Crystal record: Cs2Sn2IBrCl4 (P4/mmm)

Cs2Sn2IBrCl4 was derived from CsPbBr3 (Pm-3m) by replacing 66.7% of the Br by Cl in an ordered pattern, then replacing Pb by Sn, then making a 1 + 1 superlattice of Br and I (001) planes.

The geometry is from PBE (GPAW, 550 eV cutoff) under symmetry constraints. Single-point runs followed with G0W0@PBEsol (VASP). Values from the machine-learned potential PET-MAD-S 1.6 follow a separate relaxation.

Computing times, on virtual CPUs of a shared server
Method | k-points | One run
PBE (GPAW) | 5×5×2 | 3.7 min on 2 CPUs
HSE06@PBE (GPAW) | 3×3×1 | 59 s on 4 CPUs
G0W0@PBEsol (VASP) | 2×2×1 | not given
PET-MAD-S 1.6 | n/a | under 1 s on 1 CPU
One run is the wall time to compute the 10-atom cell from scratch, at fixed geometry with those k-points, plus any analysis of its bands, orbitals and charges, which differs between methods.

A machine-learned potential finds that this structure, once disturbed, distorts and gains at least 13 meV per atom. The G0W0@PBEsol gap is rough, as its k-mesh is coarse. Spin-orbit coupling is left out of the properties listed below, though the crystal holds I. The formation energy's elemental references include the Br2 molecule and the I2 molecule.

data_Cs2Sn2IBrCl4
_symmetry_space_group_name_H-M 'P4/mmm'
_symmetry_Int_Tables_number 123
_cell_length_a 5.618
_cell_length_b 5.618
_cell_length_c 12.288
_cell_angle_alpha 90
_cell_angle_beta 90
_cell_angle_gamma 90
loop_
_atom_site_label
_atom_site_fract_x
_atom_site_fract_y
_atom_site_fract_z
I1 0.5 0.5 0
Br1 0.5 0.5 0.5
Cl1 0 0.5 0.2629
Cs1 0 0 0
Cs2 0 0 0.5
Sn1 0.5 0.5 0.2611

At 0 K, PBE finds it unstable, with imaginary vibration at the zone centre (down to 60i cm⁻¹).

Band gap (eV): PBE gives 0.59, G0W0@PBEsol gives 1.28
Formation energy (eV/atom): PBE gives −1.391, PET-MAD-S 1.6 gives −1.542
Volume per atom (Å³): PBE gives 38.78, PET-MAD-S 1.6 gives 37.55
Harmonic-mean electron mass (m_e): PBE gives 0.123

In PBE the gap is direct in this ordered cell; the valence edge is mainly Sn s and Cl p; the conduction edge is mainly Sn p.